Relaxed structures: Mo2GaB

Films of Mo2GaB with (11-20) faces were cut to different thicknesses. Each has the bulk's composition, and bare surfaces. Indices refer to the conventional cell of the ordered crystal (P63/mmc). The in-plane lattice was held at the bulk's, and all atoms relaxed.

Mo2GaB (P63/mmc), relaxed in PBEsol (GPAW):
{"group": "P6_3/mmc", "cell": {"a": 3.091, "c": 12.887}, "sites": [["B", "2a", 0, 0, 0], ["Ga", "2c", "1/3", "2/3", 0.25], ["Mo", "4f", "1/3", "2/3", 0.5929]]}

The (11-20) surface of Mo2GaB (P63/mmc), 4.6 Å film, relaxed in r2SCAN (VASP):
24
Lattice="12.6954 0 0 0 5.4409 0 0 0 16.0917" pbc="T T F"
B 0 2.72 6.479
B 6.348 2.72 6.479
Ga 9.522 0.822 6.561
Ga 3.174 4.619 6.561
Mo 1.374 1.084 6.853
Mo 4.973 1.084 6.853
Mo 7.722 4.357 6.853
Mo 11.321 4.357 6.853
B 0 0 8.046
B 6.348 0 8.046
Mo 7.468 1.757 8.046
Mo 11.575 1.757 8.046
Ga 3.174 2.348 8.046
Ga 9.522 3.093 8.046
Mo 1.121 3.684 8.046
Mo 5.227 3.684 8.046
Mo 1.374 1.084 9.239
Mo 4.973 1.084 9.239
Mo 7.722 4.357 9.239
Mo 11.321 4.357 9.239
Ga 9.522 0.822 9.531
Ga 3.174 4.619 9.531
B 0 2.72 9.613
B 6.348 2.72 9.613

The (11-20) surface of Mo2GaB (P63/mmc), 6.2 Å film, relaxed in r2SCAN (VASP):
32
Lattice="12.6954 0 0 0 5.4409 0 0 0 17.6375" pbc="T T F"
B 0 2.72 6.327
B 6.348 2.72 6.327
Ga 9.522 0.803 6.583
Ga 3.174 4.638 6.583
Mo 1.267 1.066 6.668
Mo 5.081 1.066 6.668
Mo 7.614 4.375 6.668
Mo 11.429 4.375 6.668
B 0 0 7.981
B 6.348 0 7.981
Mo 7.491 1.841 8.019
Mo 11.552 1.841 8.019
Mo 1.143 3.6 8.019
Mo 5.205 3.6 8.019
Ga 3.174 1.876 8.137
Ga 9.522 3.565 8.137
Ga 9.522 0.845 9.5
Ga 3.174 4.596 9.5
Mo 1.143 0.879 9.619
Mo 5.205 0.879 9.619
Mo 7.491 4.562 9.619
Mo 11.552 4.562 9.619
B 0 2.72 9.656
B 6.348 2.72 9.656
Mo 7.614 1.655 10.969
Mo 11.429 1.655 10.969
Mo 1.267 3.786 10.969
Mo 5.081 3.786 10.969
Ga 3.174 1.917 11.054
Ga 9.522 3.524 11.054
B 0 0 11.311
B 6.348 0 11.311

The (11-20) surface of Mo2GaB (P63/mmc), 6.2 Å film, relaxed in PBEsol (GPAW):
32
Lattice="12.8863 0 0 0 5.3538 0 0 0 17.6375" pbc="T T F"
B 0 2.677 6.355
B 6.443 2.677 6.355
Ga 9.665 0.831 6.621
Ga 3.222 4.523 6.621
Mo 1.322 1.066 6.724
Mo 5.121 1.066 6.724
Mo 7.765 4.288 6.724
Mo 11.565 4.288 6.724
B 0 0 7.958
B 6.443 0 7.958
Mo 7.579 1.808 8.044
Mo 11.75 1.808 8.044
Mo 1.136 3.546 8.044
Mo 5.307 3.546 8.044
Ga 3.222 1.908 8.182
Ga 9.665 3.446 8.182
Ga 9.665 0.769 9.456
Ga 3.222 4.585 9.456
Mo 1.136 0.869 9.594
Mo 5.307 0.869 9.594
Mo 7.579 4.485 9.594
Mo 11.75 4.485 9.594
B 0 2.677 9.679
B 6.443 2.677 9.679
Mo 7.765 1.611 10.913
Mo 11.565 1.611 10.913
Mo 1.322 3.743 10.913
Mo 5.121 3.743 10.913
Ga 3.222 1.846 11.016
Ga 9.665 3.508 11.016
B 0 0 11.282
B 6.443 0 11.282

The (11-20) surface of Mo2GaB (P63/mmc), 7.7 Å film, relaxed in r2SCAN (VASP):
40
Lattice="12.6954 0 0 0 5.4409 0 0 0 19.1834" pbc="T T F"
B 0 2.72 6.368
B 6.348 2.72 6.368
Ga 9.522 0.781 6.562
Ga 3.174 4.66 6.562
Mo 1.335 1.101 6.694
Mo 5.013 1.101 6.694
Mo 7.682 4.34 6.694
Mo 11.361 4.34 6.694
B 0 0 7.883
B 6.348 0 7.883
Mo 7.524 1.825 7.995
Mo 11.519 1.825 7.995
Mo 1.177 3.616 7.995
Mo 5.171 3.616 7.995
Ga 3.174 1.859 8.215
Ga 9.522 3.582 8.215
Mo 1.075 0.883 9.592
Mo 5.273 0.883 9.592
Ga 9.522 0.905 9.592
B 0 2.72 9.592
B 6.348 2.72 9.592
Ga 3.174 4.536 9.592
Mo 7.423 4.558 9.592
Mo 11.62 4.558 9.592
Ga 3.174 1.859 10.969
Ga 9.522 3.582 10.969
Mo 7.524 1.825 11.189
Mo 11.519 1.825 11.189
Mo 1.177 3.616 11.189
Mo 5.171 3.616 11.189
B 0 0 11.301
B 6.348 0 11.301
Mo 1.335 1.101 12.489
Mo 5.013 1.101 12.489
Mo 7.682 4.34 12.489
Mo 11.361 4.34 12.489
Ga 9.522 0.781 12.622
Ga 3.174 4.66 12.622
B 0 2.72 12.815
B 6.348 2.72 12.815

The (11-20) surface of Mo2GaB (P63/mmc), 7.7 Å film, relaxed in PBEsol (GPAW):
40
Lattice="12.8863 0 0 0 5.3538 0 0 0 19.1834" pbc="T T F"
B 0 2.677 6.385
B 6.443 2.677 6.385
Ga 9.665 0.793 6.623
Ga 3.222 4.561 6.623
Mo 1.351 1.075 6.727
Mo 5.092 1.075 6.727
Mo 7.794 4.278 6.727
Mo 11.535 4.278 6.727
B 0 0 7.906
B 6.443 0 7.906
Mo 7.617 1.8 8.01
Mo 11.712 1.8 8.01
Mo 1.174 3.554 8.01
Mo 5.269 3.554 8.01
Ga 3.222 1.841 8.214
Ga 9.665 3.513 8.214
Mo 1.098 0.868 9.592
Mo 5.345 0.868 9.592
Ga 9.665 0.899 9.592
B 0 2.677 9.592
B 6.443 2.677 9.592
Ga 3.222 4.454 9.592
Mo 7.541 4.486 9.592
Mo 11.788 4.486 9.592
Ga 3.222 1.841 10.97
Ga 9.665 3.513 10.97
Mo 7.617 1.8 11.173
Mo 11.712 1.8 11.173
Mo 1.174 3.554 11.173
Mo 5.269 3.554 11.173
B 0 0 11.277
B 6.443 0 11.277
Mo 1.351 1.075 12.456
Mo 5.092 1.075 12.456
Mo 7.794 4.278 12.456
Mo 11.535 4.278 12.456
Ga 9.665 0.793 12.56
Ga 3.222 4.561 12.56
B 0 2.677 12.798
B 6.443 2.677 12.798
